Computed properties of Ba2AgAuBi2 (P-6m2)

The starting structure is that of BaAgBi (P6_3/mmc), with half of the Ag replaced by Au in one ordered arrangement.

How was it computed?
LDA: plane-wave DFT (VASP), gave the structure
PET-OMat-S: machine-learned potential, relaxed for itself
r2SCAN: meta-GGA DFT (GPAW), relaxed for itself

Computing times, on virtual CPUs of a shared server
Method | k-points | One run
LDA (VASP) | 6×6×3 | not given
r2SCAN (GPAW) | 6×6×3 | 4.1 min on 2 CPUs
B3LYP (PySCF) | 4×4×2 | not given
PET-OMat-S | n/a | under 1 s on 1 CPU
One run is the wall time to compute the 6-atom cell from scratch, at fixed geometry with those k-points, plus any analysis of its bands, orbitals and charges, which differs between methods.

Where are the atoms?
The crystal is hexagonal, P-6m2 (No. 187), with a = 4.852 Å, c = 9.026 Å. Its sites are Ag 1c (1/3, 2/3, 0); Ba 2g (0, 0, 0.252); Au 1f (2/3, 1/3, 1/2); Bi 1e (2/3, 1/3, 0), 1d (1/3, 2/3, 1/2).

What is known of its stability?
At 0 K, LDA finds no imaginary vibration at the zone centre.

What does the calculation predict?
Property | LDA | PET-OMat-S | r2SCAN
Formation energy (eV/atom) | −0.754 | −0.704 | n/a
Volume per atom (Å³) | 30.67 | 34.15 | 33.46
Bulk modulus (GPa) | 47 | 34 | n/a
Shear modulus (GPa) | 26 | 19 | n/a
Debye temperature from elasticity (K) | 181 | 158 | n/a
Highest TO phonon at Γ (cm⁻¹) | 138 | 117 | 125

It has no band gap in LDA.